Cs2LiWF6 (Fm-3m)

Cs2LiWF6 was modelled from Cs2NaWF6 (Fm-3m) by replacing Na by Li.

Method
The geometry is from r2SCAN (our DFT code, 500 eV cutoff) under symmetry constraints. Values from PBEsol (our DFT code) and r2SCAN+D3(BJ)+SOC (our DFT code) follow a separate relaxation.

Computing times, on virtual CPUs of a shared Intel Xeon server
Method | k-points | One run
r2SCAN (our DFT code) | 6×6×6 | 65 s on 1 CPU
PBEsol (our DFT code) | 6×6×6 | 29 s on 1 CPU
r2SCAN+D3(BJ)+SOC (our DFT code) | 6×6×6 | 2.4 min on 1 CPU
One run is the wall time to compute the 10-atom cell from scratch, at fixed geometry with those k-points, plus any analysis of its bands, orbitals and charges, which differs between methods.

A machine-learned potential finds that this structure, once disturbed, distorts and gains at least 19 meV per atom. The density of states is a broadened average over interpolated bands, and can be 20% or more from the value at the Fermi level itself.

Structure
data_Cs2LiWF6
_symmetry_space_group_name_H-M 'Fm-3m'
_symmetry_Int_Tables_number 225
_cell_length_a 8.621
_cell_length_b 8.621
_cell_length_c 8.621
_cell_angle_alpha 90
_cell_angle_beta 90
_cell_angle_gamma 90
loop_
_atom_site_label
_atom_site_fract_x
_atom_site_fract_y
_atom_site_fract_z
F1 0 0 0.259
Li1 0 0 0
Cs1 0.25 0.25 0.25
W1 0 0 0.5

Properties
Property | r2SCAN | PBEsol | r2SCAN+D3(BJ)+SOC
Formation energy (eV/atom) | −2.565 | −2.368 | −2.623
Volume per atom (Å³) | 16.02 | 15.70 | 15.79
Bulk modulus (GPa) | n/a | 42 | n/a
Density of states at E_F (states/eV per atom) | 1.61 | 1.58 | 1.06
Shear modulus (GPa) | n/a | 7 | n/a
Highest phonon at Γ (cm⁻¹) | 496 | 498 | n/a

It has no band gap in r2SCAN, and the states at the Fermi level are mainly W d. The hybrid HSE06 in our DFT code has no result, as its electronic state failed the program's own checks. The hybrid HSE06 in the program VASP has no result, as it failed a test of convergence.

Stability
At 0 K, r2SCAN finds no imaginary vibration at the zone centre, though the machine-learned potential PET-MAD-S 1.6 finds it unstable against strain.